Relaxed structures: Ca2MgPt4Ge3

One point defect at a time was put into Ca2MgPt4Ge3: Ca vacancy; Pt vacancy (site 2 of 3). The perfect cell has 30 atoms. Its lattice was held, and the atoms relaxed.

Ca2MgPt4Ge3 (C222), relaxed in r2SCAN:
{"group": "C222", "cell": {"a": 5.794, "b": 6.138, "c": 10.641}, "sites": [["Ca", "4k", 0.25, 0.25, 0.7442], ["Ge", "2b", 0, 0.5, 0], ["Ge", "4k", 0.25, 0.25, 0.3696], ["Mg", "2a", 0, 0, 0], ["Pt", "2c", 0, 0.5, 0.5], ["Pt", "2d", 0, 0, 0.5], ["Pt", "4k", 0.25, 0.25, 0.1413]]}

Ca2MgPt4Ge3 (C222), relaxed in PBEsol:
{"group": "C222", "cell": {"a": 5.77, "b": 6.033, "c": 10.708}, "sites": [["Ca", "4k", 0.25, 0.25, 0.7442], ["Ge", "2b", 0, 0.5, 0], ["Ge", "4k", 0.25, 0.25, 0.3686], ["Mg", "2a", 0, 0, 0], ["Pt", "2c", 0, 0.5, 0.5], ["Pt", "2d", 0, 0, 0.5], ["Pt", "4k", 0.25, 0.25, 0.1424]]}

Ca2MgPt4Ge3 (C222), relaxed in r2SCAN+D3(BJ):
{"group": "C222", "cell": {"a": 5.761, "b": 6.072, "c": 10.631}, "sites": [["Ca", "4k", 0.25, 0.25, 0.7448], ["Ge", "2b", 0, 0.5, 0], ["Ge", "4k", 0.25, 0.25, 0.3687], ["Mg", "2a", 0, 0, 0], ["Pt", "2c", 0, 0.5, 0.5], ["Pt", "2d", 0, 0, 0.5], ["Pt", "4k", 0.25, 0.25, 0.1416]]}

A neutral Ca vacancy in Ca2MgPt4Ge3 (C222), 30-atom cell, relaxed in r2SCAN:
29
Lattice="-4.3403 -4.3403 0 -8.3152 3.9749 0 0 0 -10.6406" pbc="T T T"
Ge -6.389 -2.292 -10.578
Mg -8.39 -0.147 -10.557
Mg -8.362 3.878 -10.557
Pt -10.546 -0.305 -9.183
Pt -6.25 -0.15 -9.134
Pt -2.187 -0.093 -9.134
Ca -8.475 -2.356 -7.919
Ca -4.302 -2.228 -7.919
Ge -10.546 -0.305 -6.744
Ge -6.373 -0.124 -6.71
Ge -2.065 -0.12 -6.71
Pt -6.389 -2.292 -5.34
Pt -12.639 -0.357 -5.335
Pt -8.454 -0.252 -5.335
Pt -4.219 -0.122 -5.325
Pt -10.495 1.784 -5.309
Pt -6.257 1.947 -5.309
Ge -8.376 1.866 -3.963
Ge -8.49 -2.344 -3.943
Ge -4.287 -2.24 -3.943
Ca -10.546 -0.305 -2.674
Ca -6.32 -0.159 -2.738
Ca -2.117 -0.084 -2.738
Pt -8.429 -2.286 -1.496
Pt -4.348 -2.298 -1.496
Pt -8.376 1.866 -1.52
Mg -4.219 -0.122 -0.07
Ge -2.214 -2.184 -0.006
Ge -6.223 1.94 -0.006

A neutral Ca vacancy in Ca2MgPt4Ge3 (C222), 30-atom cell, relaxed in PBEsol:
29
Lattice="-4.2657 -4.2657 0 -8.2534 3.9877 0 0 0 -10.7079" pbc="T T T"
Ge -6.306 -2.226 -10.644
Mg -8.297 -0.097 -10.625
Mg -8.303 3.899 -10.625
Pt -10.433 -0.232 -9.227
Pt -6.173 -0.108 -9.183
Pt -2.173 -0.078 -9.183
Ca -8.365 -2.273 -7.968
Ca -4.247 -2.178 -7.968
Ge -10.433 -0.232 -6.8
Ge -6.306 -0.076 -6.769
Ge -2.04 -0.109 -6.769
Pt -6.306 -2.226 -5.381
Pt -12.504 -0.272 -5.364
Pt -8.362 -0.192 -5.364
Pt -4.173 -0.093 -5.364
Pt -10.394 1.835 -5.337
Pt -6.205 1.968 -5.337
Ge -8.381 -2.265 -3.955
Ge -4.231 -2.186 -3.955
Ge -8.3 1.901 -3.965
Ca -6.25 -0.111 -2.755
Ca -2.096 -0.075 -2.755
Ca -10.433 -0.232 -2.691
Pt -4.293 -2.252 -1.521
Pt -8.318 -2.199 -1.521
Pt -8.3 1.901 -1.533
Mg -4.173 -0.093 -0.085
Ge -2.18 -2.151 -0.004
Ge -6.166 1.966 -0.004

A neutral Ca vacancy in Ca2MgPt4Ge3 (C222), 30-atom cell, relaxed in r2SCAN+D3(BJ):
29
Lattice="-4.2939 -4.2939 0 -8.257 3.9631 0 0 0 -10.6313" pbc="T T T"
Ge -6.331 -2.257 -10.561
Mg -8.321 -0.126 -10.548
Mg -8.303 3.869 -10.548
Pt -10.459 -0.276 -9.168
Pt -6.2 -0.122 -9.124
Pt -2.168 -0.099 -9.124
Ca -8.396 -2.313 -7.917
Ca -4.265 -2.202 -7.917
Ge -10.459 -0.276 -6.748
Ge -6.321 -0.106 -6.716
Ge -2.046 -0.115 -6.716
Pt -6.331 -2.257 -5.337
Pt -12.535 -0.325 -5.33
Pt -8.383 -0.227 -5.33
Pt -4.184 -0.11 -5.323
Pt -10.412 1.796 -5.304
Pt -6.212 1.946 -5.304
Ge -8.414 -2.304 -3.93
Ge -4.247 -2.211 -3.93
Ge -8.312 1.871 -3.945
Ca -10.459 -0.276 -2.668
Ca -6.264 -0.139 -2.73
Ca -2.103 -0.082 -2.73
Pt -4.314 -2.271 -1.498
Pt -8.347 -2.244 -1.498
Pt -8.312 1.871 -1.519
Mg -4.184 -0.11 -0.072
Ge -2.192 -2.164 -0.011
Ge -6.176 1.944 -0.011

A neutral Pt vacancy (site 2 of 3) in Ca2MgPt4Ge3 (C222), 30-atom cell, relaxed in r2SCAN:
{"group": "C222", "cell": {"a": 6.138, "b": 17.381, "c": 10.641}, "sites": [["Ca", "4k", 0.25, 0.25, 0.7447], ["Ca", "8l", 0.2473, 0.4164, 0.2623], ["Ge", "2b", 0, 0.5, 0], ["Ge", "4g", 0, 0.1655, 0], ["Ge", "4k", 0.25, 0.25, 0.3666], ["Ge", "8l", 0.2311, 0.0811, 0.6173], ["Mg", "2a", 0, 0, 0], ["Mg", "4g", 0, 0.3375, 0], ["Pt", "2c", 0, 0.5, 0.5], ["Pt", "4h", 0, 0.1727, 0.5], ["Pt", "4h", 0, 0.3369, 0.5], ["Pt", "4k", 0.25, 0.25, 0.136], ["Pt", "8l", 0.2494, 0.4195, 0.8506]]}

A neutral Pt vacancy (site 2 of 3) in Ca2MgPt4Ge3 (C222), 30-atom cell, relaxed in PBEsol:
{"group": "C222", "cell": {"a": 6.033, "b": 17.311, "c": 10.708}, "sites": [["Ca", "4k", 0.25, 0.25, 0.7432], ["Ca", "8l", 0.2439, 0.4161, 0.2612], ["Ge", "2b", 0, 0.5, 0], ["Ge", "4g", 0, 0.1656, 0], ["Ge", "4k", 0.25, 0.25, 0.3659], ["Ge", "8l", 0.2255, 0.079, 0.6173], ["Mg", "2a", 0, 0, 0], ["Mg", "4g", 0, 0.3372, 0], ["Pt", "2c", 0, 0.5, 0.5], ["Pt", "4h", 0, 0.1732, 0.5], ["Pt", "4h", 0, 0.3376, 0.5], ["Pt", "4k", 0.25, 0.25, 0.1378], ["Pt", "8l", 0.2498, 0.0807, 0.8492]]}

A neutral Pt vacancy (site 2 of 3) in Ca2MgPt4Ge3 (C222), 30-atom cell, relaxed in r2SCAN+D3(BJ):
{"group": "C222", "cell": {"a": 6.072, "b": 17.282, "c": 10.631}, "sites": [["Ca", "4k", 0.25, 0.25, 0.7447], ["Ca", "8l", 0.2462, 0.4163, 0.2615], ["Ge", "2b", 0, 0.5, 0], ["Ge", "4g", 0, 0.1655, 0], ["Ge", "4k", 0.25, 0.25, 0.3659], ["Ge", "8l", 0.2288, 0.08, 0.6177], ["Mg", "2a", 0, 0, 0], ["Mg", "4g", 0, 0.3374, 0], ["Pt", "2c", 0, 0.5, 0.5], ["Pt", "4h", 0, 0.1726, 0.5], ["Pt", "4h", 0, 0.3371, 0.5], ["Pt", "4k", 0.25, 0.25, 0.1365], ["Pt", "8l", 0.2498, 0.4194, 0.8501]]}
